Relaxed structures: Ba2CaRuSe6

In Ba2CaRuSe6, a fraction x of the Ru atoms was replaced by Fe. Every composition used one cell of 20 atoms with 2 of these sites, and the atoms and the lattice relaxed.

Ba2CaRuSe6 (C2/m), spin-polarized, relaxed in PBEsol (GPAW):
{"group": "C2/m", "cell": {"a": 9.495, "b": 11.866, "c": 6.69, "beta": 134.78}, "sites": [["Ba", "4h", 0, 0.2495, 0.5], ["Ca", "2a", 0, 0, 0], ["Ru", "2b", 0, 0.5, 0], ["Se", "4g", 0, 0.2744, 0], ["Se", "4i", 0.1128, 0.5, 0.4636], ["Se", "4i", 0.1522, 0, 0.7655]]}

Ba2CaFeSe6 (C2/m), spin-polarized, relaxed in PBEsol (GPAW):
{"group": "C2/m", "cell": {"a": 9.481, "b": 12.099, "c": 6.702, "beta": 134.98}, "sites": [["Ba", "4h", 0, 0.25, 0.5], ["Ca", "2a", 0, 0, 0], ["Fe", "2b", 0, 0.5, 0], ["Se", "4g", 0, 0.2473, 0], ["Se", "4i", 0.1021, 0.5, 0.4439], ["Se", "4i", 0.1581, 0, 0.7601]]}
